Hf4Se7Te (P3m1)

The starting structure is that of HfSe2 (P-3m1), with 1/8 of the Se replaced by Te in one ordered arrangement.

Method
r2SCAN+D3(BJ): meta-GGA DFT (VASP), gave the structure
rev-vdW-DF2: plane-wave DFT (VASP), relaxed for itself
LDA: plane-wave DFT (Quantum ESPRESSO), at the r2SCAN+D3(BJ) geometry

Computing times, on virtual CPUs of a shared Intel Xeon server
Method | k-points | One run
r2SCAN+D3(BJ) (VASP) | 9×9×1 | not given
r2SCAN+D3(BJ) (GPAW) | 9×9×1 | 5.8 min on 8 CPUs
rev-vdW-DF2 (VASP) | 9×9×1 | not given
LDA (Quantum ESPRESSO) | 9×9×1 | not given
r2SCAN (GPAW) | 9×9×1 | 9.1 min on 8 CPUs
One run is the wall time to compute the 12-atom cell from scratch, at fixed geometry with those k-points, plus any analysis of its bands, orbitals and charges, which differs between methods.

The density of states is a broadened average over interpolated bands, and can be 20% or more from the value at the Fermi level itself.

Properties
Formation energy (eV/atom): r2SCAN+D3(BJ) gives −1.487, rev-vdW-DF2 gives −1.278
Density of states within 0.4 eV of E_F (states/eV per atom): r2SCAN+D3(BJ) gives 0.15, rev-vdW-DF2 gives 0.19, LDA gives 0.19

Structure
data_Hf4Se7Te
_symmetry_space_group_name_H-M 'P3m1'
_symmetry_Int_Tables_number 156
_cell_length_a 3.767
_cell_length_b 3.767
_cell_length_c 25.141
_cell_angle_alpha 90
_cell_angle_beta 90
_cell_angle_gamma 120
loop_
_atom_site_label
_atom_site_fract_x
_atom_site_fract_y
_atom_site_fract_z
Se1 0 0 0.1912
Se2 0.6667 0.3333 0.0686
Se3 0 0 0.4372
Se4 0.6667 0.3333 0.3141
Se5 0 0 0.6831
Se6 0.6667 0.3333 0.5601
Se7 0.6667 0.3333 0.806
Te1 0 0 0.9347
Hf1 0.3333 0.6667 0.0091
Hf2 0.3333 0.6667 0.2527
Hf3 0.3333 0.6667 0.4987
Hf4 0.3333 0.6667 0.7445